CuPbGeAs3 (P1)

CuPbGeAs3 was modelled from CuGe2As3 (Cc) by replacing 50% of the Ge by Pb in an ordered pattern.

Method
The geometry is from r2SCAN (our DFT code, 500 eV cutoff). Single-point runs followed with optB86b-vdW (VASP). Values from PBEsol (our DFT code) and the machine-learned potential MACE-MPA-0 follow a separate relaxation.

Computing times, on virtual CPUs of a shared AMD EPYC server
Method | k-points | One run
r2SCAN (our DFT code) | 6×6×5 | 3.1 min on 4 CPUs
PBEsol (our DFT code) | 6×6×5 | 2.5 min on 2 CPUs
optB86b-vdW (VASP) | 6×6×5 | not given
r2SCAN+rVV10 (VASP) | 6×6×5 | not given
HSE06 (our DFT code) | 6×6×5 | 3 min on 12 CPUs
HISS (our DFT code) | 6×6×5 | 2.7 min on 12 CPUs
MACE-MPA-0 | n/a | under 1 s on 1 CPU
One run is the wall time to compute the 12-atom cell from scratch, at fixed geometry with those k-points, plus any analysis of its bands, orbitals and charges, which differs between methods.

The density of states is a broadened average over interpolated bands, and can be 20% or more from the value at the Fermi level itself.

Properties
Property | Method and value
Formation energy (eV/atom) | r2SCAN gives −0.013, PBEsol gives 0.070, MACE-MPA-0 gives 0.039
Volume per atom (Å³) | r2SCAN gives 24.56, PBEsol gives 24.27, MACE-MPA-0 gives 25.25
Bulk modulus (GPa) | MACE-MPA-0 gives 50
Density of states within 0.4 eV of E_F (states/eV per atom) | r2SCAN gives 0.18, PBEsol gives 0.22, optB86b-vdW gives 0.22

It has no band gap in r2SCAN.

Stability
At 0 K, r2SCAN finds no imaginary vibration at the zone centre. Its r2SCAN energy of mixing from CuGe2As3 and CuPb2As3 in the Cc structure is +9 meV/atom.

Structure
Triclinic, P1 (No. 1), with a = 7.104 Å, b = 7.114 Å, c = 7.132 Å, α = 60.1°, β = 80.5°, γ = 70.6°
Cu (0.002, 0.080, 0.847), (0.501, 0.909, 0.171)
Pb (0.489, 0.242, 0.511), (0.986, 0.449, 0.154)
Ge (0.986, 0.762, 0.496), (0.486, 0.605, 0.824)
As (0.860, 0.457, 0.804), (0.392, 0.281, 0.132), (0.359, 0.665, 0.488), (0.896, 0.106, 0.535), (0.848, 0.851, 0.160), (0.354, 0.939, 0.879)